MgCuO2 (Cm)

MgCuO2 was built from MgZnO2 (P3m1; itself made from ZnO by substitution) by rearranging the Mg and Zn atoms into a pattern of space group Cm, then replacing Zn by Cu.

How was it computed?
Our DFT code relaxed the cell in PBE, with our DFT code's soft PAW datasets, plane waves to 420 eV, Gaussian smearing of 0.1 eV. That geometry also served for r2SCAN (our DFT code). A copy was also relaxed with the machine-learned potential MACE-MPA-0.

Computing times, on virtual CPUs of a shared Intel Xeon (Granite Rapids) server
Method | k-points | One run
PBE (our DFT code) | 6×6×6 | 1.7 min on 16 CPUs
r2SCAN (our DFT code) | 6×6×6 | 3.7 min on 6 CPUs
MACE-MPA-0 | n/a | under 1 s on 1 CPU
One run is the wall time to compute the 16-atom cell from scratch, at fixed geometry with those k-points, plus any analysis of its bands, orbitals and charges, which differs between methods.

PBE often misses the gap of magnetic compounds like this one. The spins were started parallel, and another order may lie lower.

Where are the atoms?
Monoclinic, Cm (No. 8), with a = 10.416 Å, b = 6.533 Å, c = 7.679 Å, β = 132.6°
O 4b (0.1872, 0.253, 0.998), 2a (0.4360, 0, 0.502), 2a (0.9401, 0, 0.495), 2a (0.8638, 0, 0.836), 4b (0.1053, 0.251, 0.336), 2a (0.3520, 0, 0.835)
Mg 4b (0.4966, 0.244, 0.002), 2a (0.2440, 0, 0.505), 2a (0.1635, 0, 0.835)
Cu 2a (0.7563, 0, 0.499), 2a (0.6658, 0, 0.825), 4b (0.4124, 0.243, 0.331)

What is known of its stability?
At 0 K, MACE-MPA-0 finds no imaginary vibration at the zone centre.

What does the calculation predict?
Property | Method and value
Formation energy (eV/atom) | PBE gives −1.459
Spin moment per atom (μB) | PBE gives 0.24, r2SCAN gives 0.25
Volume per atom (Å³) | PBE gives 12.02, MACE-MPA-0 gives 12.01
Bulk modulus (GPa) | MACE-MPA-0 gives 121

It has no band gap in PBE, and the states at the Fermi level are mainly Cu d and O p. Local-orbital PBEsol in the program SIESTA disagrees on the spin moment per atom, giving 0.03 μB. The hybrid HSE06 in our DFT code has no result, as its electronic state failed the program's own checks.